MgScHf (P4/nmm)

The starting structure is a calculated one from the Alexandria database (agm003611107).

How was it computed?
r2SCAN: meta-GGA DFT (our DFT code), gave the structure
HSE06: hybrid DFT (our DFT code), at the r2SCAN geometry
PBEsol: plane-wave DFT (our DFT code), relaxed for itself
PET-OMat-S: machine-learned potential, relaxed for itself

Computing times, on virtual CPUs of a shared AMD EPYC server
Method | k-points | One run
r2SCAN (our DFT code) | 11×11×3 | 47 s on 1 CPU
r2SCAN (GPAW) | 11×11×3 | not given
PBEsol (our DFT code) | 11×11×3 | 35 s on 1 CPU
r2SCAN+SOC (our DFT code) | 11×11×3 | 2.2 min on 1 CPU
HSE06 (our DFT code) | 10×10×3 | 2 min on 6 CPUs
PET-OMat-S | n/a | under 1 s on 1 CPU
One run is the wall time to compute the 6-atom cell from scratch, at fixed geometry with those k-points, plus any analysis of its bands, orbitals and charges, which differs between methods.

HSE06 tends to make a metal's bands too wide and its moments too large, so a GGA is often nearer to measurement. The density of states is a broadened average over interpolated bands, and can be 20% or more from the value at the Fermi level itself.

Where are the atoms?
{"space_group": "P4/nmm (No. 129, origin choice 1)", "abc_angstrom": [3.214, 3.214, 13.312], "angles": [90, 90, 90], "sites": [["Mg", "2c", 0, 0.5, 0.4208], ["Sc", "2c", 0.5, 0, 0.2468], ["Hf", "2c", 0, 0.5, 0.0833]]}

What does the calculation predict?
Formation energy (eV/atom): r2SCAN gives −0.024, PBEsol gives −0.030, PET-OMat-S gives −0.017
Volume per atom (Å³): r2SCAN gives 22.92, PBEsol gives 22.21, PET-OMat-S gives 23.01
Bulk modulus (GPa): PBEsol gives 63, PET-OMat-S gives 58
Density of states at E_F (states/eV per atom): r2SCAN gives 0.85, HSE06 gives 0.62, PBEsol gives 0.87
Shear modulus (GPa): PBEsol gives 38, PET-OMat-S gives 29
Debye temperature from elasticity (K): PBEsol gives 292, PET-OMat-S gives 256
Highest phonon at Γ (cm⁻¹): PBEsol gives 250, PET-OMat-S gives 247

It has no band gap in r2SCAN, and the states at the Fermi level are mainly Sc d and Hf d. It has none in HSE06 either.

What is known of its stability?
At 0 K, PBEsol finds no imaginary vibration at the zone centre.